Al4Ga3N5As2 (R3m)

This crystal was built from In4Ga3P5As2 (R3m; itself made from InP by substitution) by replacing In by Al, then replacing P by N.

PBEsol: plane-wave DFT (VASP), gave the structure
PET-OMat-S: machine-learned potential, relaxed for itself

Computing times, on virtual CPUs of a shared server
Method | k-points | One run
PBEsol (VASP) | 10×10×10 | 6.2 min on 8 CPUs
r2SCAN (VASP) | 10×10×10 | 15 min on 12 CPUs
PET-OMat-S | n/a | under 1 s on 1 CPU
One run is the wall time to compute the 14-atom cell from scratch, at fixed geometry with those k-points, plus any analysis of its bands, orbitals and charges, which differs between methods.

An atom moved by 1.6 Å as the cell relaxed, so its bonds may not be those that it was built with. The cell's proportions changed by 25% as it relaxed. A machine-learned potential finds that this structure, once disturbed, distorts and gains at least 15 meV per atom. The density of states is a broadened average over interpolated bands, and can be 20% or more from the value at the Fermi level itself.

Property | PBEsol | PET-OMat-S
Formation energy (eV/atom) | −0.826 | −0.788
Volume per atom (Å³) | 13.40 | 14.07
Bulk modulus (GPa) | n/a | 61
Density of states within 0.4 eV of E_F (states/eV per atom) | 0.16 | n/a

It has no band gap in PBEsol, and the states at the Fermi level are mainly As p and Ga p.

At 0 K, PET-OMat-S finds it unstable, with imaginary vibration in a supercell of 56 atoms (down to 98i cm⁻¹).

The crystal is trigonal, R3m (No. 160, hexagonal axes), with a = 3.117 Å, c = 66.867 Å. Its sites are N 3a (0, 0, 0.0148), 3a (0, 0, 0.1978), 3a (0, 0, 0.9018), 3a (0, 0, 0.6062), 3a (0, 0, 0.3106); Ga 3a (0, 0, 0.6921), 3a (0, 0, 0.4328), 3a (0, 0, 0.1686); As 3a (0, 0, 0.7293), 3a (0, 0, 0.4756); Al 3a (0, 0, 0.9867), 3a (0, 0, 0.8735), 3a (0, 0, 0.5779), 3a (0, 0, 0.2823).